Relaxed structures: LaYO3

One point defect at a time was put into strained LaYO3: La vacancy; Y-on-La antisite. The perfect cell has 30 atoms. Its lattice was held, and the atoms relaxed.

LaYO3 (P3m1), under +2% of biaxial strain in the (0001) plane, relaxed in PBEsol (VASP):
{"group": "P3m1", "cell": {"a": 3.855, "c": 5.77}, "sites": [["La", "1a", 0, 0, 0.7696], ["O", "1a", 0, 0, 0.332], ["O", "1b", "1/3", "2/3", 0.0007], ["O", "1c", "2/3", "1/3", 0.6375], ["Y", "1c", "2/3", "1/3", 0.2603]]}

A neutral La vacancy in LaYO3 (P3m1), under +2% of biaxial strain in the (0001) plane, 30-atom cell, spin-polarized, relaxed in PBEsol (VASP):
{"group": "P31m", "cell": {"a": 6.677, "c": 11.54}, "sites": [["La", "1a", 0, 0, 0.8912], ["La", "2b", "1/3", "2/3", 0.3827], ["La", "2b", "1/3", "2/3", 0.8833], ["O", "1a", 0, 0, 0.1132], ["O", "1a", 0, 0, 0.6611], ["O", "2b", "1/3", "2/3", 0.1658], ["O", "2b", "1/3", "2/3", 0.6747], ["O", "3c", 0, 0.3687, 0.9998], ["O", "3c", 0, 0.3871, 0.5182], ["O", "3c", 0, 0.6501, 0.3154], ["O", "3c", 0, 0.677, 0.8194], ["Y", "3c", 0, 0.6647, 0.1313], ["Y", "3c", 0, 0.6741, 0.6282]]}

A neutral Y-on-La antisite in LaYO3 (P3m1), under +2% of biaxial strain in the (0001) plane, 30-atom cell, relaxed in PBEsol (VASP):
{"group": "P31m", "cell": {"a": 6.677, "c": 11.54}, "sites": [["La", "1a", 0, 0, 0.8879], ["La", "2b", "1/3", "2/3", 0.3867], ["La", "2b", "1/3", "2/3", 0.8814], ["O", "1a", 0, 0, 0.1718], ["O", "1a", 0, 0, 0.68], ["O", "2b", "1/3", "2/3", 0.1707], ["O", "2b", "1/3", "2/3", 0.6537], ["O", "3c", 0, 0.2965, 0.4976], ["O", "3c", 0, 0.3329, 0.0024], ["O", "3c", 0, 0.6637, 0.8172], ["O", "3c", 0, 0.67, 0.3224], ["Y", "1a", 0, 0, 0.3778], ["Y", "3c", 0, 0.6664, 0.1332], ["Y", "3c", 0, 0.6811, 0.6264]]}
